Relaxed structures: InAlS2

In InAlS2, every In atom was replaced by Au or Tl. Each began in the structure of InAlS2, and the atoms and the lattice relaxed within its symmetry.

InAlS2 (I4/mcm), relaxed in SG4 (VASP):
{"group": "I4/mcm", "cell": {"a": 7.755, "c": 5.808}, "sites": [["Al", "4b", 0, 0.5, 0.25], ["In", "4c", 0, 0, 0], ["S", "8h", 0.1578, 0.3422, 0.5]]}

InAlS2 (I4/mcm), relaxed in HSE06 (our DFT code):
{"group": "I4/mcm", "cell": {"a": 7.924, "c": 5.84}, "sites": [["Al", "4b", 0, 0.5, 0.25], ["In", "4c", 0, 0, 0], ["S", "8h", 0.1533, 0.3467, 0.5]]}

InAlS2 (I4/mcm), relaxed in AM05 (SIESTA):
{"group": "I4/mcm", "cell": {"a": 7.867, "c": 5.866}, "sites": [["Al", "4b", 0, 0.5, 0.25], ["In", "4c", 0, 0, 0], ["S", "8h", 0.1565, 0.3435, 0.5]]}

AuAlS2 (I4/mcm), unstable to distortion according to a learned potential, relaxed in PBEsol (our DFT code):
{"group": "I4/mcm", "cell": {"a": 7.083, "c": 5.964}, "sites": [["Al", "4b", 0, 0.5, 0.25], ["Au", "4c", 0, 0, 0], ["S", "8h", 0.1725, 0.3275, 0]]}

AuAlS2 (I4/mcm), unstable to distortion according to a learned potential, relaxed in SG4 (VASP):
{"group": "I4/mcm", "cell": {"a": 7.057, "c": 5.934}, "sites": [["Al", "4b", 0, 0.5, 0.25], ["Au", "4c", 0, 0, 0], ["S", "8h", 0.1733, 0.3267, 0]]}

AuAlS2 (I4/mcm), unstable to distortion according to a learned potential, relaxed in HSE06 (our DFT code):
{"group": "I4/mcm", "cell": {"a": 7.198, "c": 6.058}, "sites": [["Al", "4b", 0, 0.5, 0.25], ["Au", "4c", 0, 0, 0], ["S", "8h", 0.1664, 0.3336, 0]]}

AuAlS2 (I4/mcm), unstable to distortion according to a learned potential, relaxed in AM05 (SIESTA):
{"group": "I4/mcm", "cell": {"a": 7.144, "c": 5.977}, "sites": [["Al", "4b", 0, 0.5, 0.25], ["Au", "4c", 0, 0, 0], ["S", "8h", 0.172, 0.328, 0]]}

TlAlS2 (I4/mcm), unstable to distortion according to a learned potential, relaxed in r2SCAN (our DFT code):
{"group": "I4/mcm", "cell": {"a": 8.135, "c": 6.01}, "sites": [["Al", "4b", 0, 0.5, 0.25], ["S", "8h", 0.1479, 0.3521, 0.5], ["Tl", "4c", 0, 0, 0]]}

TlAlS2 (I4/mcm), unstable to distortion according to a learned potential, relaxed in PBEsol (our DFT code):
{"group": "I4/mcm", "cell": {"a": 7.997, "c": 5.972}, "sites": [["Al", "4b", 0, 0.5, 0.25], ["S", "8h", 0.1514, 0.3486, 0.5], ["Tl", "4c", 0, 0, 0]]}

TlAlS2 (I4/mcm), unstable to distortion according to a learned potential, relaxed in SG4 (VASP):
{"group": "I4/mcm", "cell": {"a": 7.985, "c": 5.95}, "sites": [["Al", "4b", 0, 0.5, 0.25], ["S", "8h", 0.1516, 0.3484, 0.5], ["Tl", "4c", 0, 0, 0]]}

TlAlS2 (I4/mcm), unstable to distortion according to a learned potential, relaxed in HSE06 (our DFT code):
{"group": "I4/mcm", "cell": {"a": 8.172, "c": 6.049}, "sites": [["Al", "4b", 0, 0.5, 0.25], ["S", "8h", 0.1465, 0.3535, 0.5], ["Tl", "4c", 0, 0, 0]]}

TlAlS2 (I4/mcm), unstable to distortion according to a learned potential, relaxed in AM05 (SIESTA):
{"group": "I4/mcm", "cell": {"a": 8.09, "c": 6.035}, "sites": [["Al", "4b", 0, 0.5, 0.25], ["S", "8h", 0.1504, 0.3496, 0.5], ["Tl", "4c", 0, 0, 0]]}

AuAlS2 (I4/mcm), held on the lattice of InAlS2, relaxed in r2SCAN (our DFT code):
{"group": "I4/mcm", "cell": {"a": 7.906, "c": 5.841}, "sites": [["Al", "4b", 0, 0.5, 0.25], ["Au", "4c", 0, 0, 0], ["S", "8h", 0.1573, 0.3427, 0.5]]}

AuAlS2 (I4/mcm), held on the lattice of InAlS2, relaxed in PBEsol (our DFT code):
{"group": "I4/mcm", "cell": {"a": 7.787, "c": 5.832}, "sites": [["Al", "4b", 0, 0.5, 0.25], ["Au", "4c", 0, 0, 0], ["S", "8h", 0.1614, 0.3386, 0.5]]}

AuAlS2 (I4/mcm), held on the lattice of InAlS2, relaxed in SG4 (VASP):
{"group": "I4/mcm", "cell": {"a": 7.755, "c": 5.808}, "sites": [["Al", "4b", 0, 0.5, 0.25], ["Au", "4c", 0, 0, 0], ["S", "8h", 0.162, 0.338, 0.5]]}

AuAlS2 (I4/mcm), held on the lattice of InAlS2, relaxed in HSE06 (our DFT code):
{"group": "I4/mcm", "cell": {"a": 7.924, "c": 5.84}, "sites": [["Al", "4b", 0, 0.5, 0.25], ["Au", "4c", 0, 0, 0], ["S", "8h", 0.1564, 0.3436, 0.5]]}

AuAlS2 (I4/mcm), held on the lattice of InAlS2, relaxed in AM05 (SIESTA):
{"group": "I4/mcm", "cell": {"a": 7.867, "c": 5.866}, "sites": [["Al", "4b", 0, 0.5, 0.25], ["Au", "4c", 0, 0, 0], ["S", "8h", 0.1607, 0.3393, 0.5]]}
